Relaxed structures: ZrSi2O6

In ZrSi2O6, one O atom in 24 (site 3 of 3) was replaced by S or As. All runs used one cell of 36 atoms, in which the atoms and the lattice relaxed.

ZrSi2O6 (C2/c), relaxed in HSE06:
{"group": "C2/c", "cell": {"a": 9.917, "b": 9.189, "c": 5.384, "beta": 109.12}, "sites": [["O", "8f", 0.1222, 0.0636, 0.1391], ["O", "8f", 0.1443, 0.256, 0.7168], ["O", "8f", 0.146, 0.4986, 0.4627], ["Si", "8f", 0.2021, 0.4209, 0.7469], ["Zr", "4e", 0, 0.1177, 0.75]]}

ZrSi2O6 (C2/c), relaxed in PBEsol:
{"group": "C2/c", "cell": {"a": 9.91, "b": 9.194, "c": 5.389, "beta": 109.1}, "sites": [["O", "8f", 0.1216, 0.0636, 0.1398], ["O", "8f", 0.1438, 0.4982, 0.4609], ["O", "8f", 0.145, 0.2544, 0.7172], ["Si", "8f", 0.2018, 0.4207, 0.7467], ["Zr", "4e", 0, 0.1164, 0.75]]}

ZrSi2O6 (C2/c), relaxed in r2SCAN+rVV10:
{"group": "C2/c", "cell": {"a": 9.861, "b": 9.175, "c": 5.354, "beta": 109.25}, "sites": [["O", "8f", 0.1227, 0.065, 0.1439], ["O", "8f", 0.1428, 0.4992, 0.9566], ["O", "8f", 0.1453, 0.254, 0.7085], ["Si", "8f", 0.2005, 0.4202, 0.74], ["Zr", "4e", 0, 0.1171, 0.75]]}

S substituting for O (site 3 of 3) in ZrSi2O6 (C2/c), 1 in 24, relaxed in HSE06:
36
Lattice="3.2378 -4.5981 5.2212 3.2384 4.5132 5.144 -6.8347 4.5124 5.1646" pbc="T T T"
Zr -0.476 1.022 1.353
O 0.033 0.55 3.354
Si 1.598 0.707 3.885
O 2.217 2.194 4.043
O -3.409 4.548 5.327
O 1.593 0.044 5.367
O -0.846 -0.623 5.923
O -5.887 3.916 5.872
O -0.8 2.346 6.397
Si -4.338 3.796 6.434
Si -0.142 3.814 6.411
Si 0.714 -0.75 6.477
Zr -2.263 1.036 6.512
O 1.313 -2.245 6.612
O -3.771 2.294 6.608
O 1.39 3.873 7.044
O -0.971 4.824 7.363
O 3.954 -0.006 7.621
O -4.363 4.486 7.889
O 0.744 -0.105 7.961
O -1.724 0.539 8.496
Si -0.988 5.303 8.905
O -1.563 6.803 8.925
O 3.406 2.146 8.974
Si -0.177 0.638 9.078
Si 3.994 0.653 9.092
Zr 1.898 3.403 9.072
O 0.425 2.125 9.228
O 0.481 5.093 9.626
O 5.536 0.532 9.677
S -2.337 3.955 9.762
O 3.094 -0.206 10.129
O -2.504 2.103 11.827
Si -1.973 3.622 11.778
O -0.417 3.872 12.257
Zr 0.102 3.391 14.258

S substituting for O (site 3 of 3) in ZrSi2O6 (C2/c), 1 in 24, relaxed in PBEsol:
36
Lattice="3.2383 -4.5996 5.2217 3.2398 4.5145 5.1438 -6.8309 4.5127 5.1609" pbc="T T T"
Zr -0.476 1.013 1.351
O 0.026 0.552 3.359
Si 1.6 0.712 3.885
O 2.212 2.211 4.039
O -3.388 4.547 5.335
O 1.614 0.053 5.378
O -0.85 -0.621 5.926
O -5.894 3.917 5.874
O -0.8 2.34 6.404
Si -4.336 3.789 6.431
Si -0.143 3.819 6.407
Si 0.718 -0.751 6.476
Zr -2.262 1.024 6.511
O 1.311 -2.258 6.606
O -3.781 2.273 6.606
O 1.397 3.874 7.041
O -0.981 4.848 7.346
O 3.945 0.009 7.599
O -4.341 4.48 7.895
O 0.765 -0.111 7.971
O -1.727 0.537 8.5
Si -0.991 5.299 8.908
O -1.559 6.813 8.941
O 3.414 2.162 8.977
Si -0.172 0.638 9.08
Si 3.997 0.657 9.085
Zr 1.898 3.416 9.071
O 0.422 2.138 9.229
O 0.491 5.091 9.624
O 5.547 0.536 9.671
S -2.339 3.925 9.739
O 3.084 -0.217 10.111
O -2.49 2.087 11.83
Si -1.965 3.62 11.765
O -0.401 3.871 12.246
Zr 0.106 3.403 14.253

S substituting for O (site 3 of 3) in ZrSi2O6 (C2/c), 1 in 24, relaxed in r2SCAN:
36
Lattice="3.2382 -4.6067 5.207 3.2363 4.5139 5.1248 -6.8373 4.5159 5.1472" pbc="T T T"
Zr -0.478 1.022 1.348
O 0.024 0.563 3.361
Si 1.589 0.714 3.891
O 2.197 2.206 4.049
O -3.405 4.537 5.33
O 1.6 0.042 5.37
O -0.846 -0.631 5.92
O -5.894 3.909 5.867
O -0.799 2.347 6.364
Si -4.345 3.792 6.433
Si -0.145 3.818 6.366
Si 0.714 -0.754 6.474
Zr -2.268 1.033 6.496
O 1.303 -2.254 6.604
O -3.791 2.284 6.613
O 1.385 3.866 7.005
O -0.975 4.84 7.308
O 3.952 -0.011 7.565
O -4.37 4.499 7.879
O 0.753 -0.107 7.958
O -1.723 0.538 8.487
O 3.417 2.15 8.922
Si -0.991 5.303 8.857
O -1.56 6.807 8.89
Si 3.995 0.651 9.037
Zr 1.894 3.401 9.042
Si -0.176 0.631 9.072
O 0.417 2.122 9.226
O 5.537 0.536 9.628
O 0.478 5.099 9.582
S -2.33 3.933 9.699
O 3.09 -0.212 10.068
Si -1.97 3.611 11.716
O -2.49 2.086 11.782
O -0.415 3.86 12.2
Zr 0.097 3.386 14.212

S substituting for O (site 3 of 3) in ZrSi2O6 (C2/c), 1 in 24, relaxed in r2SCAN+rVV10:
36
Lattice="3.2274 -4.5948 5.1797 3.2238 4.4979 5.0951 -6.8211 4.5017 5.1221" pbc="T T T"
Zr -0.479 1.016 1.34
O 0.009 0.574 3.359
Si 1.573 0.722 3.888
O 2.169 2.218 4.043
O -3.393 4.51 5.325
O 1.6 0.044 5.362
O -0.849 -0.634 5.902
O -5.891 3.885 5.851
O -0.797 2.335 6.32
Si -0.147 3.807 6.309
Si -4.345 3.769 6.42
Si 0.709 -0.756 6.456
Zr -2.266 1.026 6.467
O 1.286 -2.26 6.578
O -3.802 2.26 6.606
O 1.379 3.846 6.956
O -0.977 4.84 7.239
O 3.941 -0.004 7.489
O 0.757 -0.112 7.939
O -4.369 4.493 7.856
O -1.723 0.537 8.457
Si -0.993 5.284 8.794
O -1.557 6.788 8.845
O 3.416 2.156 8.856
Si -0.179 0.624 9.046
Si 3.986 0.654 8.962
Zr 1.882 3.39 8.993
O 0.407 2.117 9.201
O 0.474 5.084 9.522
O 5.525 0.542 9.56
S -2.321 3.889 9.613
O 3.077 -0.217 9.983
Si -1.963 3.589 11.632
O -2.475 2.063 11.716
O -0.41 3.833 12.122
Zr 0.087 3.373 14.137

As substituting for O (site 3 of 3) in ZrSi2O6 (C2/c), 1 in 24, spin-polarized, relaxed in HSE06:
36
Lattice="3.2275 -4.6308 5.2444 3.2133 4.4922 5.1275 -6.8614 4.5074 5.1837" pbc="T T T"
Zr -0.494 1.019 1.373
O 0.009 0.524 3.383
Si 1.57 0.723 3.892
O 2.193 2.199 4.09
O -3.427 4.546 5.333
O 1.612 0.028 5.368
O -0.842 -0.612 5.937
O -5.904 3.944 5.9
O -0.86 2.354 6.431
Si -0.161 3.805 6.386
Si 0.718 -0.753 6.487
Zr -2.312 1.019 6.536
Si -4.357 3.81 6.455
O 1.32 -2.245 6.628
O -3.8 2.306 6.636
O 1.367 3.834 7.039
O -0.929 4.912 7.278
O 3.92 0.002 7.609
O -4.383 4.508 7.921
O 0.744 -0.113 7.978
O -1.734 0.473 8.509
Si -1.049 5.249 8.863
O 3.347 2.098 9.016
O -1.66 6.737 8.962
Si -0.196 0.597 9.101
Si 3.958 0.611 9.101
Zr 1.856 3.374 9.083
O 0.366 2.101 9.261
As -2.407 3.562 9.582
O 0.421 5.052 9.631
O 5.498 0.495 9.695
O 3.079 -0.304 10.107
Si -2.047 3.565 11.824
O -2.55 2.035 12.013
O -0.48 3.837 12.305
Zr 0.044 3.349 14.292

As substituting for O (site 3 of 3) in ZrSi2O6 (C2/c), 1 in 24, spin-polarized, relaxed in PBEsol:
36
Lattice="3.2171 -4.6369 5.2311 3.2073 4.4977 5.1116 -6.8542 4.5082 5.1752" pbc="T T T"
Zr -0.494 1.013 1.367
O 0.002 0.523 3.381
Si 1.568 0.733 3.888
O 2.173 2.225 4.083
O -3.397 4.548 5.34
O 1.635 0.035 5.369
O -0.846 -0.606 5.931
O -5.904 3.95 5.898
O -0.866 2.348 6.425
Si -4.349 3.807 6.448
Si -0.171 3.81 6.362
Si 0.721 -0.75 6.479
Zr -2.315 1.006 6.525
O 1.312 -2.256 6.617
O -3.808 2.289 6.633
O 1.366 3.838 7.017
O -0.943 4.943 7.236
O 3.892 0.011 7.552
O -4.351 4.508 7.924
O 0.763 -0.106 7.976
O -1.745 0.466 8.501
Si -1.066 5.239 8.841
O 3.331 2.105 8.992
O -1.67 6.74 8.958
Si -0.2 0.603 9.091
Si 3.937 0.605 9.06
Zr 1.844 3.39 9.06
O 0.343 2.124 9.252
As -2.41 3.516 9.519
O 0.418 5.051 9.608
O 5.484 0.491 9.661
O 3.048 -0.329 10.053
Si -2.051 3.56 11.769
O -2.54 2.015 11.986
O -0.478 3.839 12.263
Zr 0.032 3.359 14.256

As substituting for O (site 3 of 3) in ZrSi2O6 (C2/c), 1 in 24, spin-polarized, relaxed in r2SCAN:
36
Lattice="3.2238 -4.6444 5.2263 3.2053 4.4947 5.1031 -6.8632 4.5147 5.1665" pbc="T T T"
Zr -0.496 1.022 1.367
O 0.003 0.534 3.387
Si 1.562 0.727 3.899
O 2.168 2.211 4.095
O -3.419 4.539 5.338
O 1.617 0.023 5.369
O -0.844 -0.619 5.932
O -5.909 3.944 5.894
Si -0.17 3.811 6.335
O -0.864 2.357 6.393
Si 0.716 -0.758 6.483
Zr -2.32 1.017 6.518
Si -4.363 3.809 6.452
O 1.306 -2.257 6.619
O -3.824 2.297 6.634
O 1.356 3.83 6.995
O -0.939 4.928 7.219
O 3.906 -0.004 7.543
O -4.386 4.522 7.912
O 0.753 -0.116 7.973
O -1.734 0.465 8.495
Si -1.061 5.248 8.809
O -1.666 6.739 8.921
Si 3.949 0.607 9.036
O 3.349 2.1 8.959
Zr 1.845 3.374 9.046
Si -0.198 0.588 9.092
O 0.351 2.098 9.254
As -2.404 3.541 9.511
O 5.489 0.496 9.637
O 0.409 5.057 9.58
O 3.065 -0.314 10.037
Si -2.055 3.557 11.752
O -2.542 2.024 11.965
O -0.489 3.828 12.24
Zr 0.029 3.344 14.237

As substituting for O (site 3 of 3) in ZrSi2O6 (C2/c), 1 in 24, spin-polarized, relaxed in r2SCAN+rVV10:
36
Lattice="3.2101 -4.6371 5.195 3.1896 4.4803 5.0673 -6.8472 4.5026 5.1393" pbc="T T T"
Zr -0.497 1.017 1.359
O -0.009 0.542 3.381
Si 1.548 0.732 3.895
O 2.139 2.22 4.088
O -3.405 4.515 5.333
O 1.615 0.022 5.358
O -0.85 -0.623 5.911
O -5.904 3.926 5.875
O -0.868 2.348 6.345
Si -0.178 3.801 6.272
Si -4.362 3.787 6.436
Si 0.709 -0.762 6.462
Zr -2.321 1.009 6.485
O 1.286 -2.265 6.591
O -3.839 2.271 6.617
O 1.345 3.811 6.939
O -0.943 4.932 7.142
O 3.888 0.003 7.456
O 0.756 -0.119 7.949
O -4.379 4.512 7.889
O -1.736 0.46 8.461
Si -1.067 5.232 8.736
O 3.34 2.101 8.886
O -1.667 6.722 8.864
Si 3.931 0.605 8.952
Zr 1.828 3.363 8.988
Si -0.203 0.58 9.062
O 0.335 2.093 9.225
As -2.393 3.504 9.416
O 0.401 5.044 9.51
O 5.467 0.495 9.56
O 3.045 -0.326 9.94
Si -2.055 3.536 11.655
O -2.534 2.005 11.89
O -0.492 3.803 12.151
Zr 0.013 3.328 14.15
